Relaxed structures: In3Ga5P7As

One point defect at a time was put into In3Ga5P7As: P vacancy (site 4 of 7); P-on-Ga antisite (site 2 of 5); In vacancy (site 2 of 3). The perfect cell has 32 atoms. Its lattice was held, and the atoms relaxed.

In3Ga5P7As (Cm), relaxed in r2SCAN:
{"group": "Cm", "cell": {"a": 27.131, "b": 3.975, "c": 6.911, "beta": 104.59}, "sites": [["As", "2a", 0.0922, 0, 0.7617], ["Ga", "2a", 0.1253, 0, 0.4579], ["Ga", "2a", 0.1273, 0.5, 0.9613], ["Ga", "2a", 0.2482, 0, 0.9105], ["Ga", "2a", 0.3751, 0, 0.7102], ["Ga", "2a", 0.4975, 0.5, 0.6678], ["In", "2a", 0.0034, 0.5, 0.1672], ["In", "2a", 0.2493, 0.5, 0.4176], ["In", "2a", 0.3739, 0.5, 0.2053], ["P", "2a", 0.1001, 0.5, 0.2639], ["P", "2a", 0.2149, 0, 0.5631], ["P", "2a", 0.2183, 0.5, 0.0372], ["P", "2a", 0.3391, 0, 0.989], ["P", "2a", 0.3459, 0.5, 0.5277], ["P", "2a", 0.4663, 0, 0.7902], ["P", "2a", 0.4703, 0.5, 0.3174]]}

In3Ga5P7As (started in Cm), relaxed in PBEsol (doubtful: it relaxed to a cell whose proportions differ from the given one's by over 8%):
32
Lattice="0 7.9269 0 1.7407 -3.9635 -6.6614 -13.5141 1.9817 -0.0077" pbc="T T T"
P -5.934 0 -6.415
P -5.934 3.964 -6.415
In -11.971 0 -5.557
In -11.971 3.964 -5.557
In -2.022 0 -5.296
In -2.022 3.963 -5.296
P -9.525 0 -4.911
P -9.525 3.963 -4.911
P 0.387 0 -4.551
P 0.387 3.964 -4.551
In -5.761 0 -3.882
In -5.761 3.964 -3.882
Ga -9.186 1.982 -3.62
Ga -9.186 5.945 -3.62
P -3.341 0 -3.15
P -3.341 3.963 -3.15
P -6.944 1.982 -2.915
P -6.944 5.945 -2.915
Ga 0.508 0 -2.212
Ga 0.508 3.964 -2.212
Ga -2.871 1.981 -1.932
Ga -2.871 5.945 -1.932
As -10.607 1.981 -1.593
As -10.607 5.945 -1.593
P -0.545 1.982 -1.398
P -0.545 5.946 -1.398
Ga -6.646 1.982 -0.597
Ga -6.646 5.945 -0.597
Ga -10.001 3.963 -0.263
Ga -10.001 7.927 -0.263
P -4.327 1.981 -0.074
P -4.327 5.945 -0.074

A neutral P vacancy (site 4 of 7) in In3Ga5P7As (Cm), 32-atom cell, relaxed in r2SCAN:
31
Lattice="0 7.9502 0 1.7463 -3.9751 -6.6869 -13.5654 1.9876 -0.0098" pbc="T T T"
P -2.685 -1.988 -6.585
P -5.969 0.015 -6.419
P -5.95 3.967 -6.39
In 1.308 -1.952 -6.261
In -12.03 4.059 -5.497
In -2.054 0.041 -5.211
In -2.018 3.944 -5.198
P -9.748 0.006 -5.088
P -9.552 3.989 -4.949
P 0.417 -0.043 -4.672
P 0.423 4.124 -4.574
In -5.727 0.028 -3.861
In -5.756 3.963 -3.834
Ga -9.23 1.945 -3.739
Ga -9.22 6.022 -3.723
P -3.301 0.064 -3.012
P -3.315 3.928 -3.013
P -6.996 1.976 -2.917
P -6.961 5.991 -2.942
Ga -12.836 1.587 -2.427
Ga 0.535 3.987 -2.197
Ga -2.889 5.971 -1.88
Ga -2.864 2 -1.656
As -10.597 5.983 -1.651
As -10.572 1.97 -1.643
P -0.553 5.959 -1.338
Ga -6.722 1.985 -0.575
Ga -6.681 5.973 -0.604
Ga -10.05 4.012 -0.274
Ga -10.018 7.935 -0.268
P -4.358 5.974 -0.017

A neutral P vacancy (site 4 of 7) in In3Ga5P7As (Cm), 32-atom cell, relaxed in PBEsol (doubtful: it relaxed to a cell whose proportions differ from the given one's by over 8%):
31
Lattice="0 7.9269 0 1.7407 -3.9635 -6.6614 -13.5141 1.9817 -0.0077" pbc="T T T"
P -2.662 -1.982 -6.567
P -5.94 0.015 -6.382
P -5.921 3.952 -6.353
In 1.294 -1.978 -6.229
In -11.989 3.984 -5.481
In -2.033 0.034 -5.189
In -2.041 3.929 -5.184
P -9.73 0 -5.074
P -9.519 3.967 -4.93
P 0.422 -0.088 -4.631
P 0.41 4.075 -4.613
In -5.691 0.031 -3.833
In -5.731 3.941 -3.808
Ga -9.21 1.929 -3.723
Ga -9.185 6.002 -3.723
P -3.273 0.066 -2.993
P -3.296 3.901 -2.994
P -6.979 1.963 -2.902
P -6.934 5.97 -2.934
Ga -12.877 1.754 -2.329
Ga 0.598 4.106 -2.284
Ga -2.884 5.945 -1.878
As -10.543 1.966 -1.631
Ga -2.789 1.987 -1.63
As -10.545 5.962 -1.645
P -0.555 5.939 -1.341
Ga -6.692 1.978 -0.567
Ga -6.66 5.953 -0.599
Ga -10.007 3.977 -0.267
Ga -9.979 7.919 -0.263
P -4.346 5.945 -0.018

A neutral P-on-Ga antisite (site 2 of 5) in In3Ga5P7As (Cm), 32-atom cell, relaxed in r2SCAN:
32
Lattice="0 7.9502 0 1.7463 -3.9751 -6.6869 -13.5654 1.9876 -0.0098" pbc="T T T"
P -5.962 -0.007 -6.5
P -5.961 3.982 -6.491
In -11.988 -0.035 -5.529
In -11.974 4.012 -5.529
In -2.009 0.018 -5.344
In -2.016 3.958 -5.315
P -9.487 -0.054 -4.907
P -9.479 4.031 -4.903
P 0.42 0.006 -4.566
P 0.39 3.97 -4.475
In -5.787 0.025 -3.965
In -5.783 3.95 -3.953
P -9.17 5.964 -3.717
Ga -9.211 1.987 -3.637
P -3.364 -0.002 -3.194
P -3.362 3.978 -3.164
P -7.052 5.965 -3.063
P -6.962 1.985 -2.939
Ga 0.505 0 -2.217
Ga 0.482 3.973 -2.11
Ga -2.894 1.975 -1.942
Ga -2.889 5.975 -1.946
As -10.65 1.986 -1.611
P -0.57 1.962 -1.359
As -10.74 5.963 -1.39
P -0.569 5.986 -1.358
Ga -6.738 5.965 -0.683
Ga -6.644 1.985 -0.624
Ga -10.041 3.946 -0.259
Ga -10.037 7.978 -0.257
P -4.331 1.98 -0.069
P -4.389 5.971 -0.118

A neutral P-on-Ga antisite (site 2 of 5) in In3Ga5P7As (Cm), 32-atom cell, relaxed in PBEsol (doubtful: it relaxed to a cell whose proportions differ from the given one's by over 8%):
32
Lattice="0 7.9269 0 1.7407 -3.9635 -6.6614 -13.5141 1.9817 -0.0077" pbc="T T T"
P -5.924 -0.017 -6.433
P -5.926 3.982 -6.431
In -11.951 -0.014 -5.538
In -11.926 3.977 -5.533
In -2.02 0.021 -5.311
In -2.022 3.943 -5.295
P -9.471 -0.01 -4.889
P -9.456 3.971 -4.885
P 0.405 0.007 -4.556
P 0.398 3.956 -4.516
In -5.788 0.006 -3.907
In -5.798 3.963 -3.904
P -9.219 5.953 -3.695
Ga -9.179 1.976 -3.595
P -3.356 -0.01 -3.162
P -3.366 3.973 -3.154
P -7.092 5.952 -2.998
P -6.937 1.98 -2.903
Ga 0.498 0.001 -2.213
Ga 0.528 3.962 -2.169
Ga -2.877 1.98 -1.942
Ga -2.862 5.946 -1.933
As -10.617 1.979 -1.589
As -10.578 5.943 -1.508
P -0.545 1.979 -1.385
P -0.536 5.948 -1.377
Ga -6.606 1.981 -0.595
Ga -6.724 5.947 -0.635
Ga -9.979 3.928 -0.25
Ga -9.977 7.956 -0.253
P -4.299 1.977 -0.063
P -4.371 5.949 -0.117

A neutral In vacancy (site 2 of 3) in In3Ga5P7As (Cm), 32-atom cell, relaxed in r2SCAN:
31
Lattice="0 7.9502 0 1.7463 -3.9751 -6.6869 -13.5654 1.9876 -0.0098" pbc="T T T"
P -5.941 0.002 -6.473
P -5.944 3.977 -6.484
In -12.131 -0.11 -5.488
In 1.428 2.097 -5.478
In -2.024 -0.001 -5.406
P -9.61 -0.02 -4.926
P -9.616 3.995 -4.927
P 0.375 -0.002 -4.552
P 0.019 3.977 -4.518
In -5.763 0.002 -3.925
In -5.666 3.973 -3.944
Ga -9.229 1.989 -3.652
Ga -9.192 5.961 -3.622
P -3.324 -0.004 -3.222
P -3.261 3.971 -3.083
P -6.956 2.008 -2.984
P -6.93 5.943 -2.963
Ga 0.505 -0.002 -2.207
Ga 0.496 3.975 -2.235
Ga -2.822 1.932 -1.939
Ga -2.829 6.011 -1.933
As -10.637 1.987 -1.606
As -10.641 5.964 -1.6
P -0.519 1.971 -1.338
P -0.522 5.976 -1.338
Ga -6.615 1.997 -0.653
Ga -6.601 5.957 -0.636
Ga -10.048 3.973 -0.252
Ga -10.049 7.954 -0.247
P -4.313 1.869 -0.1
P -4.304 6.093 -0.079

A neutral In vacancy (site 2 of 3) in In3Ga5P7As (Cm), 32-atom cell, relaxed in PBEsol (doubtful: it relaxed to a cell whose proportions differ from the given one's by over 8%):
31
Lattice="0 7.9269 0 1.7407 -3.9635 -6.6614 -13.5141 1.9817 -0.0077" pbc="T T T"
P -5.924 3.965 -6.469
P -5.907 0.002 -6.448
In 1.408 -2.103 -5.437
In -2.037 -0.003 -5.405
In 1.392 2.102 -5.44
P -9.58 -0.023 -4.9
P -9.599 3.988 -4.909
P 0.356 -0.003 -4.531
P -0.069 3.967 -4.496
In -5.731 0.004 -3.905
In -5.583 3.959 -3.942
Ga -9.188 1.99 -3.641
Ga -9.139 5.938 -3.608
P -3.303 -0.003 -3.204
P -3.144 3.959 -3.188
P -6.911 2.018 -2.98
P -6.876 5.91 -2.956
Ga 0.484 -0.001 -2.186
Ga 0.481 3.961 -2.216
Ga -2.838 1.954 -1.935
Ga -2.845 5.966 -1.93
As -10.603 1.984 -1.602
As -10.604 5.945 -1.599
P -0.532 1.966 -1.316
P -0.535 5.957 -1.32
Ga -6.57 1.988 -0.646
Ga -6.554 5.944 -0.625
Ga -10.004 3.961 -0.246
Ga -10.017 7.933 -0.246
P -4.28 1.804 -0.058
P -4.268 6.132 -0.037
